Relaxed structures from a DFT study of interstitial Cr in GaN (P63mc)

They can include metastable forms and reference structures, such as a clean host or a free molecule. Learned potentials proposed many of the starting structures, and made any amorphous part.

A periodic cell (CrGa36N36, charge +4, net moment 2 μB), relaxed in HSE06:
73
Lattice="9.5516 0 0 4.7758 8.2719 0 0 0 10.3689" pbc="T T T"
Ga 6.312 1.868 0.02
Ga 4.76 4.596 0.044
Ga 7.927 4.607 0.012
Ga 11.142 4.603 0.005
Ga 9.526 7.38 0.006
Ga 3.16 1.846 0.058
Cr 5.039 8.11 1.01
N 9.584 1.715 1.913
N 12.892 7.431 1.864
N 6.36 1.844 1.962
N 3.199 1.855 1.992
N 4.778 4.581 1.985
N 7.957 4.59 1.957
N 11.154 4.599 1.951
N 9.543 7.366 1.955
N 6.307 7.454 2.049
Ga 4.783 0.937 2.628
Ga 3.185 3.68 2.633
Ga 6.366 3.665 2.624
Ga 9.562 3.694 2.595
Ga 7.989 6.407 2.619
Ga 11.11 6.416 2.592
Ga 7.896 0.983 2.678
Ga 1.702 1.044 2.802
Ga 4.714 6.279 2.777
N 9.558 3.673 4.52
N 11.165 6.453 4.512
N 4.769 0.944 4.562
N 7.951 0.938 4.585
N 3.187 3.688 4.571
N 6.355 3.683 4.558
N 7.947 6.448 4.557
N 1.594 0.938 4.684
N 4.779 6.447 4.652
Ga 6.347 1.859 5.223
Ga 9.526 1.87 5.224
Ga 4.775 4.566 5.241
Ga 7.953 4.581 5.154
Ga 11.148 4.605 5.177
Ga 9.566 7.383 5.151
Ga 12.71 7.383 5.218
Ga 3.213 1.872 5.253
Ga 6.387 7.359 5.252
N 7.941 4.56 7.093
N 11.136 4.6 7.123
N 9.568 7.385 7.089
N 3.163 1.851 7.201
N 6.335 1.852 7.17
N 9.511 1.86 7.174
N 4.754 4.595 7.188
N 12.702 7.377 7.171
N 6.37 7.347 7.31
Ga 8.086 6.358 7.647
Ga 1.55 1.001 7.724
Ga 9.541 3.712 7.738
Ga 4.687 6.412 7.719
Ga 11.106 6.426 7.729
Ga 4.758 0.926 7.799
Ga 7.917 0.948 7.774
Ga 3.158 3.688 7.812
Ga 6.355 3.682 7.797
Ga 6.497 7.262 9.543
N 8.071 6.37 9.632
N 9.535 3.769 9.697
N 11.061 6.41 9.691
N 4.729 0.929 9.754
N 7.941 0.936 9.762
N 3.166 3.678 9.765
N 6.346 3.705 9.752
N 4.76 6.517 9.848
N 1.464 0.866 9.874
Ga 12.545 7.341 10.215
Ga 9.45 2.033 10.274

A periodic cell (CrGa36N36, charge +6), relaxed in HSE06:
73
Lattice="9.5516 0 0 4.7758 8.2719 0 0 0 10.3689" pbc="T T T"
Ga 3.209 1.848 0.017
Ga 6.35 1.85 0.018
Ga 4.781 4.563 0.013
Ga 7.948 4.586 0.003
Ga 11.165 4.586 -0.001
Cr 9.556 0.019 1.311
N 9.558 1.595 1.931
N 6.163 7.486 1.919
N 12.937 7.473 1.916
N 3.212 1.853 1.964
N 6.34 1.856 1.964
N 4.779 4.561 1.962
N 7.95 4.588 1.959
N 11.159 4.585 1.957
N 9.552 7.368 1.957
Ga 4.777 0.93 2.643
Ga 3.195 3.669 2.641
Ga 6.363 3.672 2.643
Ga 9.553 3.809 2.657
Ga 8.071 6.37 2.652
Ga 11.037 6.37 2.65
Ga 1.808 1.028 2.826
Ga 7.742 1.022 2.822
Ga 4.769 6.199 2.809
N 9.556 3.663 4.545
N 7.95 6.443 4.541
N 11.161 6.442 4.54
N 4.78 0.93 4.569
N 3.197 3.671 4.568
N 6.365 3.671 4.569
N 4.78 6.426 4.646
N 1.6 0.922 4.658
N 7.958 0.922 4.655
Ga 7.94 4.584 5.196
Ga 11.172 4.584 5.196
Ga 6.389 7.338 5.25
Ga 12.721 7.339 5.249
Ga 9.556 7.38 5.197
Ga 3.232 1.864 5.268
Ga 6.329 1.865 5.269
Ga 9.554 1.863 5.252
Ga 4.781 4.544 5.263
N 7.947 4.587 7.124
N 11.156 4.587 7.124
N 9.552 7.362 7.126
N 3.193 1.839 7.197
N 6.356 1.841 7.199
N 9.55 1.85 7.209
N 4.776 4.573 7.191
N 6.378 7.338 7.202
N 12.724 7.339 7.199
Ga 1.612 0.922 7.705
Ga 7.939 0.921 7.709
Ga 9.552 3.739 7.718
Ga 4.774 6.401 7.71
Ga 8.012 6.401 7.723
Ga 11.095 6.402 7.724
Ga 4.776 0.908 7.814
Ga 3.178 3.675 7.811
Ga 6.375 3.676 7.812
N 9.555 3.762 9.705
N 8.033 6.392 9.708
N 11.081 6.395 9.708
N 1.563 0.898 9.802
N 4.781 0.916 9.764
N 7.997 0.898 9.806
N 3.184 3.673 9.762
N 6.378 3.674 9.763
N 4.779 6.454 9.788
Ga 9.555 1.959 9.949
Ga 6.468 7.285 9.977
Ga 12.642 7.285 9.998
Ga 9.556 7.371 10.367

A periodic cell (CrGa36N36, charge +5, net moment 1 μB), relaxed in HSE06:
73
Lattice="9.5516 0 0 4.7758 8.2719 0 0 0 10.3689" pbc="T T T"
Ga 4.781 4.516 0.024
Ga 7.958 4.568 0.007
Ga 11.154 4.568 0.003
Ga 9.558 7.35 0.01
Ga 3.186 1.82 0.062
Ga 6.375 1.821 0.06
Cr 9.557 0.425 1.075
N 6.194 7.503 1.88
N 12.908 7.494 1.877
N 9.557 1.745 1.983
N 3.204 1.857 2
N 6.35 1.858 1.998
N 4.778 4.592 1.97
N 7.949 4.603 1.961
N 11.157 4.598 1.96
N 9.552 7.375 1.964
Ga 4.778 0.935 2.649
Ga 3.204 3.69 2.643
Ga 6.352 3.69 2.643
Ga 8.009 6.42 2.611
Ga 11.093 6.416 2.613
Ga 9.551 3.822 2.666
Ga 4.777 6.35 2.688
Ga 1.848 0.894 2.83
Ga 7.703 0.89 2.829
N 7.946 6.46 4.523
N 11.164 6.458 4.524
N 4.78 0.928 4.584
N 3.196 3.666 4.572
N 6.363 3.667 4.572
N 9.554 3.677 4.574
N 4.781 6.419 4.591
N 1.594 0.92 4.678
N 7.963 0.919 4.677
Ga 9.554 1.867 5.243
Ga 4.779 4.569 5.233
Ga 7.924 4.61 5.172
Ga 11.185 4.608 5.172
Ga 6.363 7.314 5.237
Ga 12.748 7.313 5.237
Ga 9.556 7.369 5.198
Ga 3.226 1.864 5.267
Ga 6.333 1.865 5.267
N 7.917 4.609 7.102
N 11.183 4.606 7.102
N 9.552 7.344 7.14
N 3.188 1.817 7.212
N 6.362 1.819 7.213
N 4.775 4.546 7.173
N 6.362 7.306 7.185
N 12.743 7.306 7.184
N 9.55 1.851 7.316
Ga 1.646 0.845 7.693
Ga 7.904 0.845 7.694
Ga 9.55 3.853 7.654
Ga 4.776 0.891 7.83
Ga 3.181 3.663 7.813
Ga 6.37 3.664 7.813
Ga 4.777 6.363 7.777
Ga 7.985 6.414 7.758
Ga 11.12 6.413 7.757
Ga 9.554 2 9.482
N 9.554 3.81 9.638
N 8.014 6.392 9.721
N 11.102 6.393 9.72
N 4.781 0.906 9.783
N 3.167 3.63 9.766
N 6.395 3.632 9.767
N 4.783 6.369 9.75
N 1.47 0.855 9.925
N 8.091 0.853 9.924
Ga 6.44 7.185 10.237
Ga 12.676 7.184 10.238

A periodic cell (CrGa36N36, charge +4, net moment 2 μB), relaxed in HSE06:
73
Lattice="9.5516 0 0 4.7758 8.2719 0 0 0 10.3689" pbc="T T T"
Ga 3.203 1.847 0.027
Ga 6.363 1.845 0.028
Ga 4.782 4.585 0.028
Ga 7.953 4.59 0.003
Ga 11.161 4.59 0.001
Ga 9.557 7.367 0
Cr 4.775 8.267 0.894
N 9.556 1.753 1.895
N 7.954 4.589 1.945
N 11.152 4.588 1.944
N 6.299 7.395 1.894
N 9.553 7.358 1.944
N 12.809 7.392 1.891
N 3.202 1.846 1.966
N 6.354 1.845 1.966
N 4.778 4.574 1.966
Ga 4.777 0.925 2.612
Ga 3.193 3.669 2.612
Ga 6.361 3.669 2.612
Ga 9.554 3.685 2.586
Ga 7.972 6.426 2.586
Ga 11.131 6.423 2.589
Ga 1.688 0.971 2.691
Ga 7.868 0.971 2.693
Ga 4.777 6.323 2.694
N 9.559 3.659 4.521
N 7.95 6.445 4.521
N 11.166 6.445 4.522
N 1.605 0.925 4.591
N 4.784 0.933 4.555
N 7.965 0.924 4.593
N 3.202 3.673 4.556
N 6.364 3.672 4.557
N 4.784 6.433 4.593
Ga 6.369 1.848 5.231
Ga 9.564 1.845 5.217
Ga 3.209 1.851 5.229
Ga 4.787 4.591 5.23
Ga 7.965 4.599 5.154
Ga 11.164 4.599 5.154
Ga 6.381 7.358 5.216
Ga 9.565 7.368 5.154
Ga 12.742 7.356 5.217
N 7.953 4.588 7.09
N 11.156 4.587 7.091
N 9.554 7.362 7.092
N 3.183 1.834 7.177
N 6.378 1.833 7.178
N 9.555 1.841 7.172
N 4.78 4.602 7.178
N 6.375 7.348 7.173
N 12.733 7.348 7.175
Ga 9.55 3.707 7.704
Ga 7.99 6.411 7.703
Ga 11.107 6.409 7.702
Ga 1.589 0.913 7.783
Ga 4.772 0.907 7.791
Ga 7.963 0.911 7.785
Ga 3.176 3.672 7.792
Ga 6.369 3.672 7.794
Ga 4.774 6.435 7.784
N 4.782 0.916 9.741
N 3.186 3.679 9.741
N 6.376 3.679 9.743
N 9.555 3.797 9.654
N 8.068 6.372 9.654
N 11.046 6.374 9.654
N 1.539 0.885 9.814
N 8.025 0.884 9.816
N 4.78 6.506 9.818
Ga 9.559 2.079 10.206
Ga 6.584 7.236 10.205
Ga 12.532 7.234 10.2

A periodic cell (CrGa36N36, charge +6, net moment 2 μB), relaxed in HSE06:
73
Lattice="9.5516 0 0 4.7758 8.2719 0 0 0 10.3689" pbc="T T T"
Ga 4.78 4.514 0.037
Ga 7.957 4.557 0.017
Ga 11.156 4.557 0.014
Ga 9.557 7.339 0.019
Ga 3.19 1.808 0.073
Ga 6.373 1.806 0.073
Cr 9.556 0.393 1.09
N 6.2 7.484 1.887
N 12.899 7.474 1.886
N 9.557 1.728 1.993
N 3.204 1.843 2.01
N 6.35 1.843 2.009
N 4.778 4.58 1.981
N 7.949 4.587 1.968
N 11.156 4.582 1.967
N 9.551 7.358 1.97
Ga 3.204 3.674 2.642
Ga 6.351 3.674 2.641
Ga 8.005 6.407 2.609
Ga 11.095 6.404 2.613
Ga 4.776 0.916 2.652
Ga 9.552 3.801 2.663
Ga 4.776 6.338 2.693
Ga 1.844 0.886 2.834
Ga 7.706 0.88 2.835
N 7.946 6.443 4.527
N 11.163 6.441 4.529
N 4.782 0.914 4.592
N 3.199 3.653 4.579
N 6.364 3.651 4.579
N 9.556 3.662 4.577
N 4.781 6.408 4.598
N 1.598 0.911 4.683
N 7.965 0.908 4.682
Ga 4.787 4.569 5.242
Ga 7.938 4.604 5.181
Ga 11.187 4.603 5.182
Ga 6.369 7.308 5.242
Ga 12.746 7.305 5.241
Ga 9.563 7.354 5.205
Ga 3.231 1.848 5.278
Ga 6.342 1.846 5.28
Ga 9.557 1.852 5.26
N 7.919 4.597 7.105
N 11.185 4.593 7.109
N 9.552 7.332 7.144
N 3.188 1.803 7.218
N 6.368 1.802 7.22
N 4.779 4.545 7.176
N 6.363 7.3 7.184
N 12.739 7.296 7.184
N 9.551 1.84 7.318
Ga 1.639 0.834 7.725
Ga 7.908 0.829 7.728
Ga 9.549 3.821 7.668
Ga 4.769 0.879 7.847
Ga 3.177 3.639 7.832
Ga 6.359 3.638 7.834
Ga 4.77 6.36 7.791
Ga 7.976 6.401 7.772
Ga 11.116 6.397 7.77
Ga 9.554 1.986 9.53
N 9.553 3.795 9.644
N 8.016 6.376 9.723
N 11.095 6.376 9.724
N 4.78 0.894 9.789
N 3.169 3.618 9.773
N 6.39 3.618 9.774
N 4.781 6.366 9.757
N 1.48 0.84 9.917
N 8.081 0.836 9.917
Ga 6.447 7.171 10.242
Ga 12.665 7.168 10.245

A periodic cell (CrGa36N36, charge +5, net moment 3 μB), relaxed in HSE06:
73
Lattice="9.5516 0 0 4.7758 8.2719 0 0 0 10.3689" pbc="T T T"
Ga 3.187 1.852 0.035
Ga 6.352 1.852 0.035
Ga 4.77 4.596 0.036
Ga 7.944 4.597 0.01
Ga 11.148 4.599 0.008
Ga 9.547 7.37 0.005
Cr 9.543 0.002 0.894
N 9.547 1.762 1.904
N 6.291 7.402 1.903
N 12.798 7.4 1.9
N 3.193 1.853 1.978
N 6.344 1.854 1.977
N 4.769 4.582 1.979
N 7.946 4.597 1.954
N 11.143 4.597 1.953
N 9.544 7.367 1.951
Ga 4.769 0.931 2.617
Ga 3.185 3.675 2.618
Ga 6.355 3.676 2.617
Ga 9.547 3.69 2.59
Ga 7.96 6.434 2.592
Ga 11.126 6.431 2.594
Ga 1.675 0.977 2.698
Ga 7.864 0.977 2.698
Ga 4.768 6.334 2.702
N 9.548 3.667 4.529
N 7.941 6.453 4.53
N 11.155 6.453 4.53
N 1.593 0.932 4.601
N 4.772 0.942 4.566
N 7.952 0.932 4.601
N 3.191 3.68 4.566
N 6.352 3.68 4.567
N 4.772 6.441 4.604
Ga 3.194 1.854 5.237
Ga 6.359 1.852 5.237
Ga 9.551 1.85 5.224
Ga 4.776 4.599 5.239
Ga 7.956 4.604 5.159
Ga 11.152 4.605 5.16
Ga 6.369 7.364 5.225
Ga 9.553 7.368 5.158
Ga 12.731 7.364 5.225
N 7.939 4.598 7.098
N 11.142 4.598 7.1
N 9.541 7.374 7.098
N 3.169 1.844 7.188
N 6.364 1.844 7.188
N 9.542 1.851 7.181
N 4.765 4.613 7.191
N 6.362 7.358 7.182
N 12.721 7.359 7.183
Ga 9.54 3.716 7.712
Ga 7.976 6.421 7.71
Ga 11.099 6.42 7.71
Ga 1.574 0.921 7.794
Ga 4.761 0.916 7.798
Ga 7.954 0.921 7.794
Ga 3.164 3.681 7.8
Ga 6.359 3.682 7.801
Ga 4.762 6.448 7.796
N 9.543 3.807 9.661
N 8.059 6.38 9.66
N 11.034 6.383 9.66
N 1.527 0.894 9.826
N 4.769 0.927 9.752
N 8.012 0.894 9.825
N 3.174 3.689 9.753
N 6.364 3.69 9.754
N 4.769 6.517 9.829
Ga 9.545 2.089 10.215
Ga 6.576 7.242 10.214
Ga 12.517 7.244 10.212

A periodic cell (CrGa36N36, charge +3, net moment 3 μB), relaxed in DD-RSH-CAM:
73
Lattice="9.5516 0 0 4.7758 8.2719 0 0 0 10.3689" pbc="T T T"
Ga 3.189 1.854 0.037
Ga 6.353 1.854 0.037
Ga 4.771 4.593 0.037
Ga 7.942 4.597 0.011
Ga 11.15 4.598 0.009
Ga 9.546 7.376 0.008
Cr 9.542 0.004 0.908
N 9.546 1.756 1.901
N 6.284 7.407 1.9
N 12.804 7.404 1.896
N 3.191 1.853 1.978
N 6.344 1.854 1.978
N 4.768 4.584 1.978
N 7.945 4.598 1.954
N 11.141 4.598 1.954
N 9.543 7.366 1.953
Ga 4.767 0.935 2.627
Ga 3.183 3.679 2.628
Ga 6.352 3.679 2.628
Ga 9.543 3.693 2.599
Ga 7.96 6.435 2.599
Ga 11.124 6.434 2.6
Ga 1.677 0.98 2.71
Ga 7.859 0.98 2.71
Ga 4.768 6.332 2.711
N 9.547 3.669 4.531
N 7.94 6.453 4.53
N 11.155 6.453 4.53
N 1.591 0.931 4.608
N 4.772 0.941 4.567
N 7.952 0.931 4.608
N 3.19 3.681 4.567
N 6.354 3.681 4.568
N 4.772 6.439 4.608
Ga 3.193 1.856 5.236
Ga 6.349 1.856 5.236
Ga 9.547 1.854 5.223
Ga 4.771 4.589 5.236
Ga 7.945 4.6 5.159
Ga 11.149 4.599 5.159
Ga 6.368 7.36 5.223
Ga 9.547 7.375 5.159
Ga 12.726 7.36 5.223
N 7.939 4.594 7.104
N 11.145 4.593 7.103
N 9.542 7.371 7.103
N 3.169 1.841 7.191
N 6.364 1.841 7.192
N 9.542 1.849 7.188
N 4.767 4.607 7.192
N 6.363 7.356 7.188
N 12.721 7.355 7.189
Ga 9.542 3.724 7.699
Ga 7.987 6.418 7.698
Ga 11.098 6.418 7.697
Ga 1.581 0.924 7.781
Ga 4.767 0.92 7.79
Ga 7.954 0.924 7.78
Ga 3.171 3.685 7.79
Ga 6.363 3.685 7.791
Ga 4.767 6.443 7.78
N 9.546 3.809 9.661
N 8.061 6.38 9.661
N 11.033 6.381 9.659
N 1.526 0.893 9.828
N 4.772 0.926 9.752
N 8.018 0.89 9.829
N 3.177 3.688 9.752
N 6.367 3.688 9.753
N 4.77 6.518 9.83
Ga 9.547 2.084 10.2
Ga 6.569 7.245 10.197
Ga 12.524 7.244 10.192

A periodic cell (CrGa36N36, charge +2, net moment 4 μB), relaxed in DD-RSH-CAM:
73
Lattice="9.5516 0 0 4.7758 8.2719 0 0 0 10.3689" pbc="T T T"
Ga 3.167 1.823 0.022
Ga 6.352 1.834 0.008
Ga 4.771 4.565 0.003
Ga 7.954 4.592 0.003
Ga 11.163 4.597 0.003
Ga 9.563 7.365 0.003
Cr 0.043 0.027 1.007
N 9.543 1.875 1.944
N 7.963 4.602 1.948
N 11.161 4.614 1.949
N 6.372 7.338 1.938
N 9.572 7.356 1.95
N 12.81 7.392 1.921
N 3.202 1.846 1.967
N 6.352 1.849 1.958
N 4.779 4.57 1.954
Ga 4.78 0.922 2.61
Ga 3.189 3.675 2.608
Ga 6.374 3.678 2.602
Ga 9.561 3.714 2.602
Ga 7.985 6.43 2.597
Ga 11.167 6.447 2.586
Ga 1.684 0.98 2.703
Ga 7.882 0.999 2.696
Ga 4.801 6.32 2.694
N 6.373 3.675 4.546
N 9.563 3.683 4.542
N 7.967 6.443 4.537
N 11.168 6.448 4.525
N 1.6 0.925 4.601
N 4.78 0.93 4.554
N 7.962 0.933 4.598
N 3.195 3.671 4.552
N 4.789 6.423 4.598
Ga 3.2 1.846 5.227
Ga 6.355 1.852 5.218
Ga 9.559 1.858 5.211
Ga 4.782 4.571 5.213
Ga 7.96 4.598 5.163
Ga 11.162 4.603 5.163
Ga 6.386 7.35 5.209
Ga 9.566 7.363 5.163
Ga 12.742 7.355 5.202
N 7.945 4.584 7.106
N 11.157 4.589 7.107
N 9.555 7.36 7.107
N 3.166 1.821 7.179
N 6.358 1.833 7.162
N 9.549 1.842 7.17
N 4.772 4.571 7.155
N 6.372 7.342 7.167
N 12.735 7.347 7.157
Ga 9.553 3.712 7.703
Ga 4.774 6.407 7.745
Ga 7.992 6.412 7.704
Ga 11.122 6.417 7.71
Ga 1.575 0.905 7.791
Ga 4.768 0.911 7.784
Ga 7.949 0.919 7.759
Ga 3.176 3.664 7.784
Ga 6.369 3.67 7.782
N 4.761 0.916 9.741
N 7.974 0.912 9.749
N 3.175 3.655 9.741
N 6.376 3.67 9.74
N 9.558 3.796 9.658
N 4.779 6.416 9.724
N 8.062 6.38 9.66
N 11.078 6.393 9.669
N 1.519 0.872 9.825
Ga 9.511 2.059 10.214
Ga 6.521 7.196 10.203
Ga 12.607 7.259 10.193

A periodic cell (CrGa36N36, charge +1, net moment 5 μB), relaxed in DD-RSH-CAM:
73
Lattice="9.5516 0 0 4.7758 8.2719 0 0 0 10.3689" pbc="T T T"
Ga 7.962 4.595 0
Ga 11.154 4.594 -0.001
Cr 0.004 0.002 1.199
N 3.207 1.848 1.949
N 6.347 1.849 1.949
N 4.778 4.566 1.949
N 11.146 4.593 1.949
N 9.554 7.351 1.948
N 9.552 1.909 1.971
N 7.962 4.594 1.95
N 6.429 7.312 1.972
N 12.679 7.315 1.971
Ga 4.779 0.915 2.591
Ga 3.184 3.676 2.592
Ga 6.373 3.677 2.592
Ga 9.554 3.706 2.604
Ga 7.989 6.417 2.604
Ga 11.12 6.417 2.603
Ga 1.693 0.975 2.684
Ga 7.864 0.976 2.682
Ga 4.779 6.318 2.682
N 4.783 0.925 4.542
N 3.194 3.677 4.542
N 6.373 3.677 4.543
N 1.609 0.927 4.59
N 7.957 0.927 4.589
N 9.559 3.683 4.552
N 4.783 6.424 4.589
N 7.971 6.434 4.552
N 11.148 6.434 4.551
Ga 3.209 1.85 5.206
Ga 6.356 1.851 5.206
Ga 9.558 1.853 5.192
Ga 4.782 4.576 5.206
Ga 7.962 4.595 5.174
Ga 11.156 4.595 5.174
Ga 6.385 7.348 5.192
Ga 12.732 7.348 5.192
Ga 9.559 7.361 5.174
N 3.194 1.84 7.146
N 6.36 1.84 7.146
N 9.553 1.841 7.143
N 4.777 4.582 7.147
N 7.953 4.588 7.119
N 11.153 4.588 7.119
N 6.374 7.346 7.143
N 12.732 7.347 7.144
N 9.553 7.359 7.119
Ga 1.601 0.921 7.749
Ga 7.954 0.921 7.75
Ga 9.554 3.696 7.727
Ga 4.778 6.423 7.75
Ga 7.98 6.421 7.728
Ga 11.127 6.421 7.728
Ga 4.778 0.915 7.78
Ga 3.184 3.675 7.78
Ga 6.371 3.675 7.78
N 1.603 0.923 9.711
N 4.782 0.917 9.734
N 7.961 0.924 9.713
N 3.188 3.679 9.734
N 6.378 3.68 9.734
N 9.558 3.744 9.68
N 4.783 6.428 9.713
N 8.022 6.403 9.681
N 11.095 6.403 9.681
Ga 9.557 1.966 10.241
Ga 6.481 7.29 10.242
Ga 12.633 7.291 10.242
Ga 3.192 1.841 10.362
Ga 6.37 1.841 10.362
Ga 4.782 4.591 10.362
Ga 9.557 7.359 10.368

A periodic cell (CrGa36N36, net moment 4 μB), relaxed in DD-RSH-CAM:
73
Lattice="9.5516 0 0 4.7758 8.2719 0 0 0 10.3689" pbc="T T T"
Ga 6.349 1.841 0.009
Ga 3.178 1.862 0.001
Ga 9.545 1.855 0.014
Ga 11.142 4.611 -0.001
Ga 9.499 7.343 0.047
Ga 12.711 7.367 0.009
Cr 6.759 5.736 1.536
N 7.932 4.178 1.723
N 6.029 7.545 1.753
N 4.779 4.616 1.94
N 3.173 1.848 1.957
N 6.327 1.783 1.955
N 9.55 1.85 1.956
N 11.127 4.613 1.956
N 9.618 7.413 2.007
N 12.662 7.371 1.955
Ga 1.563 0.937 2.567
Ga 4.767 0.945 2.618
Ga 7.954 0.934 2.568
Ga 6.361 3.548 2.64
Ga 3.17 3.691 2.571
Ga 9.53 3.669 2.561
Ga 11.146 6.446 2.616
Ga 4.658 6.518 2.638
Ga 8.207 6.591 2.981
N 1.605 0.937 4.537
N 7.963 0.942 4.53
N 3.188 3.702 4.524
N 9.551 3.714 4.532
N 4.792 0.952 4.574
N 6.385 3.694 4.569
N 4.782 6.473 4.569
N 11.159 6.466 4.573
N 8.057 6.52 4.859
Ga 9.552 1.862 5.146
Ga 3.193 1.867 5.174
Ga 6.384 1.856 5.203
Ga 4.775 4.619 5.157
Ga 7.974 4.616 5.221
Ga 11.151 4.625 5.171
Ga 6.369 7.394 5.229
Ga 12.741 7.39 5.203
Ga 9.65 7.434 5.334
N 6.361 1.834 7.141
N 9.536 1.848 7.093
N 3.192 1.86 7.124
N 4.758 4.608 7.1
N 11.149 4.623 7.12
N 12.713 7.378 7.143
N 7.954 4.593 7.169
N 6.345 7.38 7.174
N 9.574 7.386 7.248
Ga 1.585 0.97 7.729
Ga 6.337 3.676 7.731
Ga 9.576 3.675 7.723
Ga 4.744 6.439 7.737
Ga 4.769 0.949 7.825
Ga 7.958 0.939 7.783
Ga 3.176 3.694 7.759
Ga 7.952 6.449 7.775
Ga 11.149 6.445 7.824
N 7.954 0.937 9.737
N 1.587 1.014 9.659
N 6.314 3.649 9.658
N 3.171 3.691 9.715
N 9.619 3.652 9.651
N 4.713 6.437 9.668
N 7.906 6.42 9.747
N 4.752 0.917 9.767
N 11.113 6.447 9.766
Ga 7.999 4.454 10.186
Ga 6.259 7.482 10.203
Ga 4.747 4.6 10.315

A periodic cell (CrGa36N36, charge +4, net moment 2 μB), relaxed in DD-RSH-CAM:
73
Lattice="9.5516 0 0 4.7758 8.2719 0 0 0 10.3689" pbc="T T T"
Ga 3.18 1.85 0.046
Ga 6.333 1.864 0.025
Ga 4.768 4.602 0.036
Ga 7.924 4.624 0.011
Ga 11.14 4.605 0.006
Ga 9.511 7.378 0.007
Cr 4.988 8.148 0.976
N 9.573 1.714 1.904
N 12.857 7.397 1.892
N 6.363 1.839 1.97
N 3.207 1.859 1.986
N 4.774 4.565 1.979
N 7.948 4.596 1.962
N 11.145 4.592 1.956
N 9.532 7.362 1.961
N 6.304 7.45 2.1
Ga 4.784 0.935 2.626
Ga 3.183 3.674 2.624
Ga 6.363 3.66 2.623
Ga 9.55 3.69 2.591
Ga 11.101 6.412 2.599
Ga 7.892 0.961 2.681
Ga 8.003 6.397 2.655
Ga 1.701 1.077 2.78
Ga 4.65 6.249 2.766
N 9.56 3.667 4.521
N 11.163 6.446 4.521
N 4.775 0.943 4.563
N 7.953 0.935 4.59
N 3.191 3.688 4.566
N 6.357 3.677 4.561
N 4.782 6.445 4.64
N 7.954 6.444 4.584
N 1.599 0.936 4.667
Ga 3.219 1.87 5.244
Ga 6.352 1.854 5.228
Ga 9.526 1.864 5.221
Ga 4.78 4.561 5.239
Ga 7.953 4.571 5.158
Ga 11.149 4.6 5.176
Ga 6.387 7.358 5.243
Ga 9.572 7.385 5.159
Ga 12.707 7.382 5.215
N 7.943 4.562 7.095
N 11.137 4.6 7.122
N 9.568 7.385 7.095
N 6.348 1.849 7.179
N 3.18 1.857 7.192
N 9.514 1.863 7.174
N 4.76 4.593 7.185
N 12.698 7.375 7.169
N 6.365 7.353 7.31
Ga 8.084 6.36 7.647
Ga 1.564 1.016 7.71
Ga 9.543 3.717 7.737
Ga 4.679 6.411 7.715
Ga 11.104 6.424 7.732
Ga 4.768 0.926 7.802
Ga 7.929 0.941 7.786
Ga 3.161 3.692 7.81
Ga 6.36 3.681 7.8
Ga 6.475 7.295 9.506
N 8.044 6.388 9.635
N 9.531 3.786 9.694
N 11.044 6.408 9.692
N 4.752 0.929 9.757
N 7.973 0.921 9.784
N 3.171 3.689 9.764
N 6.354 3.702 9.755
N 4.756 6.526 9.845
N 1.509 0.895 9.856
Ga 9.486 2.045 10.25
Ga 12.527 7.322 10.236

A periodic cell (CrGa36N36, charge +6), relaxed in DD-RSH-CAM:
73
Lattice="9.5516 0 0 4.7758 8.2719 0 0 0 10.3689" pbc="T T T"
Ga 3.208 1.847 0.016
Ga 6.351 1.849 0.018
Ga 4.781 4.563 0.013
Ga 7.948 4.587 0.001
Cr 9.553 0.019 1.316
N 9.556 1.583 1.925
N 6.151 7.492 1.912
N 12.948 7.48 1.909
N 3.212 1.853 1.966
N 6.34 1.856 1.966
N 4.779 4.561 1.964
N 7.949 4.588 1.959
N 11.16 4.584 1.957
N 9.552 7.37 1.957
Ga 4.777 0.933 2.642
Ga 3.197 3.668 2.641
Ga 6.361 3.671 2.642
Ga 9.553 3.815 2.658
Ga 8.075 6.367 2.652
Ga 11.031 6.367 2.652
Ga 1.807 1.028 2.825
Ga 7.743 1.024 2.823
Ga 4.771 6.2 2.811
N 9.556 3.663 4.546
N 7.949 6.444 4.541
N 11.162 6.443 4.541
N 4.781 0.931 4.569
N 3.198 3.671 4.568
N 6.365 3.671 4.569
N 1.601 0.922 4.66
N 7.958 0.923 4.659
N 4.78 6.425 4.65
Ga 7.939 4.584 5.197
Ga 11.173 4.583 5.196
Ga 9.556 7.381 5.197
Ga 3.232 1.864 5.268
Ga 6.328 1.864 5.269
Ga 9.554 1.862 5.253
Ga 4.78 4.543 5.263
Ga 6.389 7.338 5.251
Ga 12.721 7.339 5.25
N 7.947 4.586 7.125
N 11.156 4.586 7.125
N 9.552 7.363 7.127
N 3.194 1.839 7.198
N 6.356 1.841 7.201
N 9.55 1.85 7.212
N 4.776 4.572 7.192
N 6.379 7.337 7.206
N 12.724 7.338 7.203
Ga 1.613 0.923 7.702
Ga 7.938 0.921 7.706
Ga 9.552 3.739 7.718
Ga 4.774 6.4 7.708
Ga 8.013 6.4 7.723
Ga 11.094 6.402 7.724
Ga 4.776 0.909 7.814
Ga 3.179 3.674 7.811
Ga 6.375 3.675 7.812
N 9.555 3.763 9.705
N 8.033 6.392 9.708
N 11.081 6.395 9.707
N 1.563 0.898 9.803
N 4.781 0.917 9.767
N 7.999 0.897 9.808
N 3.185 3.673 9.764
N 6.379 3.674 9.765
N 4.78 6.453 9.787
Ga 9.556 1.958 9.944
Ga 6.466 7.285 9.972
Ga 12.644 7.285 9.99
Ga 11.165 4.586 10.365
Ga 9.556 7.371 10.365
